Relaxed structures: PtSe2

In strained PtSe2, one Se atom in 18 was replaced by Cl or Sb. All runs used one cell of 27 atoms, in which the atoms and the lattice normal to the strained plane relaxed.

Cl substituting for Se in PtSe2 (P-3m1), under -2% of biaxial strain in the (0001) plane, 1 in 18, relaxed in PBE+D3(BJ) (VASP):
{"group": "R3m", "cell": {"a": 11.089, "c": 15.019}, "sites": [["Cl", "3a", 0, 0, 0.9819], ["Pt", "9b", 0.1087, 0.5544, 0.5542], ["Pt", "9b", 0.1109, 0.2218, 0.222], ["Pt", "9b", 0.111, 0.2221, 0.5556], ["Se", "3a", 0, 0, 0.3114], ["Se", "3a", 0, 0, 0.6445], ["Se", "9b", 0.2214, 0.4429, 0.8015], ["Se", "9b", 0.2216, 0.1108, 0.4672], ["Se", "9b", 0.2222, 0.4443, 0.4667], ["Se", "18c", 0.0003, 0.3327, 0.9768]]}

Sb substituting for Se in PtSe2 (P-3m1), under -2% of biaxial strain in the (0001) plane, 1 in 18, relaxed in PBE+D3(BJ) (VASP):
{"group": "R3m", "cell": {"a": 11.089, "c": 15.033}, "sites": [["Pt", "9b", 0.1087, 0.5544, 0.558], ["Pt", "9b", 0.1109, 0.2219, 0.2191], ["Pt", "9b", 0.111, 0.2221, 0.5558], ["Sb", "3a", 0, 0, 0.9922], ["Se", "3a", 0, 0, 0.3078], ["Se", "3a", 0, 0, 0.6437], ["Se", "9b", 0.2171, 0.1086, 0.1284], ["Se", "9b", 0.219, 0.1095, 0.8042], ["Se", "9b", 0.2204, 0.1102, 0.4665], ["Se", "18c", 0.001, 0.3357, 0.9767]]}
